Relaxed structures: PdNiGe

In PdNiGe, every Ge atom was replaced by V, In or Pb. Each began in the structure of PdNiGe, and the atoms and the lattice relaxed within its symmetry.

PdNiPb (P4/nmm), held on the lattice of PdNiGe, relaxed in PBEsol (VASP):
{"group": "P4/nmm", "origin": 2, "cell": {"a": 3.582, "c": 6.213}, "sites": [["Ni", "2a", 0.25, 0.75, 0], ["Pb", "2c", 0.25, 0.25, 0.7296], ["Pd", "2c", 0.25, 0.25, 0.3238]]}
